Relaxed structures: Ag2CdGeTe4

In Ag2CdGeTe4, every Ge atom was replaced by Si or Sn. Each began in the structure of Ag2CdGeTe4, and the atoms and the lattice relaxed within its symmetry.

Ag2CdGeTe4 (I-42m), relaxed in PBEsol+D3(BJ) (VASP):
{"group": "I-42m", "cell": {"a": 6.243, "c": 12.353}, "sites": [["Ag", "4d", 0, 0.5, 0.25], ["Cd", "2a", 0, 0, 0], ["Ge", "2b", 0, 0, 0.5], ["Te", "8i", 0.2357, 0.2357, 0.6266]]}

Ag2CdGeTe4 (I-42m), relaxed in SCAN+rVV10 (VASP):
{"group": "I-42m", "cell": {"a": 6.318, "c": 12.532}, "sites": [["Ag", "4d", 0, 0.5, 0.25], ["Cd", "2a", 0, 0, 0], ["Ge", "2b", 0, 0, 0.5], ["Te", "8i", 0.234, 0.234, 0.6262]]}

Ag2CdGeTe4 (I-42m), relaxed in r2SCAN+SOC (our DFT code):
{"group": "I-42m", "cell": {"a": 6.363, "c": 12.771}, "sites": [["Ag", "4d", 0, 0.5, 0.25], ["Cd", "2a", 0, 0, 0], ["Ge", "2b", 0, 0, 0.5], ["Te", "8i", 0.2336, 0.2336, 0.6241]]}

Ag2CdGeTe4 (I-42m), relaxed in HSE12 (VASP):
{"group": "I-42m", "cell": {"a": 6.334, "c": 12.849}, "sites": [["Ag", "4d", 0, 0.5, 0.25], ["Cd", "2a", 0, 0, 0], ["Ge", "2b", 0, 0, 0.5], ["Te", "8i", 0.2317, 0.2317, 0.6222]]}

Ag2CdSiTe4 (I-42m), relaxed in PBEsol+D3(BJ) (VASP):
{"group": "I-42m", "cell": {"a": 6.187, "c": 12.299}, "sites": [["Ag", "4d", 0, 0.5, 0.25], ["Cd", "2a", 0, 0, 0], ["Si", "2b", 0, 0, 0.5], ["Te", "8i", 0.2298, 0.2298, 0.6237]]}

Ag2CdSiTe4 (I-42m), relaxed in SCAN+rVV10 (VASP):
{"group": "I-42m", "cell": {"a": 6.264, "c": 12.481}, "sites": [["Ag", "4d", 0, 0.5, 0.25], ["Cd", "2a", 0, 0, 0], ["Si", "2b", 0, 0, 0.5], ["Te", "8i", 0.2278, 0.2278, 0.6231]]}

Ag2CdSiTe4 (I-42m), relaxed in r2SCAN+SOC (our DFT code):
{"group": "I-42m", "cell": {"a": 6.309, "c": 12.7}, "sites": [["Ag", "4d", 0, 0.5, 0.25], ["Cd", "2a", 0, 0, 0], ["Si", "2b", 0, 0, 0.5], ["Te", "8i", 0.2272, 0.2272, 0.6211]]}

Ag2CdSiTe4 (I-42m), relaxed in HSE12 (VASP):
{"group": "I-42m", "cell": {"a": 6.285, "c": 12.776}, "sites": [["Ag", "4d", 0, 0.5, 0.25], ["Cd", "2a", 0, 0, 0], ["Si", "2b", 0, 0, 0.5], ["Te", "8i", 0.226, 0.226, 0.6196]]}

Ag2CdSnTe4 (I-42m), relaxed in PBEsol+D3(BJ) (VASP):
{"group": "I-42m", "cell": {"a": 6.328, "c": 12.63}, "sites": [["Ag", "4d", 0, 0.5, 0.25], ["Cd", "2a", 0, 0, 0], ["Sn", "2b", 0, 0, 0.5], ["Te", "8i", 0.248, 0.248, 0.6312]]}

Ag2CdSnTe4 (I-42m), relaxed in SCAN+rVV10 (VASP):
{"group": "I-42m", "cell": {"a": 6.397, "c": 12.879}, "sites": [["Ag", "4d", 0, 0.5, 0.25], ["Cd", "2a", 0, 0, 0], ["Sn", "2b", 0, 0, 0.5], ["Te", "8i", 0.2468, 0.2468, 0.6306]]}

Ag2CdSnTe4 (I-42m), relaxed in r2SCAN+SOC (our DFT code):
{"group": "I-42m", "cell": {"a": 6.459, "c": 13.041}, "sites": [["Ag", "4d", 0, 0.5, 0.25], ["Cd", "2a", 0, 0, 0], ["Sn", "2b", 0, 0, 0.5], ["Te", "8i", 0.2457, 0.2457, 0.6285]]}

Ag2CdSnTe4 (I-42m), relaxed in HSE12 (VASP):
{"group": "I-42m", "cell": {"a": 6.439, "c": 13.088}, "sites": [["Ag", "4d", 0, 0.5, 0.25], ["Cd", "2a", 0, 0, 0], ["Sn", "2b", 0, 0, 0.5], ["Te", "8i", 0.2436, 0.2436, 0.6266]]}

Ag2CdSnTe4 (I-42m), relaxed in LDA (SIESTA):
{"group": "I-42m", "cell": {"a": 6.354, "c": 12.565}, "sites": [["Ag", "4d", 0, 0.5, 0.25], ["Cd", "2a", 0, 0, 0], ["Sn", "2b", 0, 0, 0.5], ["Te", "8i", 0.2498, 0.2498, 0.6319]]}

Ag2CdSiTe4 (I-42m), held on the lattice of Ag2CdGeTe4, relaxed in r2SCAN (our DFT code):
{"group": "I-42m", "cell": {"a": 6.361, "c": 12.758}, "sites": [["Ag", "4d", 0, 0.5, 0.25], ["Cd", "2a", 0, 0, 0], ["Si", "2b", 0, 0, 0.5], ["Te", "8i", 0.2264, 0.2264, 0.6208]]}

Ag2CdSiTe4 (I-42m), held on the lattice of Ag2CdGeTe4, relaxed in PBEsol (our DFT code):
{"group": "I-42m", "cell": {"a": 6.316, "c": 12.522}, "sites": [["Ag", "4d", 0, 0.5, 0.25], ["Cd", "2a", 0, 0, 0], ["Si", "2b", 0, 0, 0.5], ["Te", "8i", 0.2283, 0.2283, 0.6231]]}

Ag2CdSiTe4 (I-42m), held on the lattice of Ag2CdGeTe4, relaxed in PBEsol+D3(BJ) (VASP):
{"group": "I-42m", "cell": {"a": 6.243, "c": 12.352}, "sites": [["Ag", "4d", 0, 0.5, 0.25], ["Cd", "2a", 0, 0, 0], ["Si", "2b", 0, 0, 0.5], ["Te", "8i", 0.2293, 0.2293, 0.6237]]}

Ag2CdSiTe4 (I-42m), held on the lattice of Ag2CdGeTe4, relaxed in SCAN+rVV10 (VASP):
{"group": "I-42m", "cell": {"a": 6.318, "c": 12.532}, "sites": [["Ag", "4d", 0, 0.5, 0.25], ["Cd", "2a", 0, 0, 0], ["Si", "2b", 0, 0, 0.5], ["Te", "8i", 0.2273, 0.2273, 0.6229]]}

Ag2CdSiTe4 (I-42m), held on the lattice of Ag2CdGeTe4, relaxed in r2SCAN+SOC (our DFT code):
{"group": "I-42m", "cell": {"a": 6.363, "c": 12.771}, "sites": [["Ag", "4d", 0, 0.5, 0.25], ["Cd", "2a", 0, 0, 0], ["Si", "2b", 0, 0, 0.5], ["Te", "8i", 0.2267, 0.2267, 0.6209]]}

Ag2CdSiTe4 (I-42m), held on the lattice of Ag2CdGeTe4, relaxed in HSE12 (VASP):
{"group": "I-42m", "cell": {"a": 6.334, "c": 12.848}, "sites": [["Ag", "4d", 0, 0.5, 0.25], ["Cd", "2a", 0, 0, 0], ["Si", "2b", 0, 0, 0.5], ["Te", "8i", 0.2255, 0.2255, 0.6192]]}

Ag2CdSiTe4 (I-42m), held on the lattice of Ag2CdGeTe4, relaxed in HSE06 (VASP):
{"group": "I-42m", "cell": {"a": 6.352, "c": 12.843}, "sites": [["Ag", "4d", 0, 0.5, 0.25], ["Cd", "2a", 0, 0, 0], ["Si", "2b", 0, 0, 0.5], ["Te", "8i", 0.2256, 0.2256, 0.6197]]}
